Relaxed structures: HfZrNbN3

In HfZrNbN3, every Nb atom was replaced by Mo or Ta. Each began in the structure of HfZrNbN3, and the atoms and the lattice relaxed within its symmetry.

HfZrTaN3 (P-3m1), relaxed in PBEsol (VASP):
{"group": "P-3m1", "cell": {"a": 3.166, "c": 15.437}, "sites": [["Hf", "1a", 0, 0, 0], ["Hf", "1b", 0, 0, 0.5], ["N", "2c", 0, 0, 0.258], ["N", "2d", "1/3", "2/3", 0.4173], ["N", "2d", "1/3", "2/3", 0.9174], ["Ta", "2d", "1/3", "2/3", 0.6646], ["Zr", "2d", "1/3", "2/3", 0.1708]]}
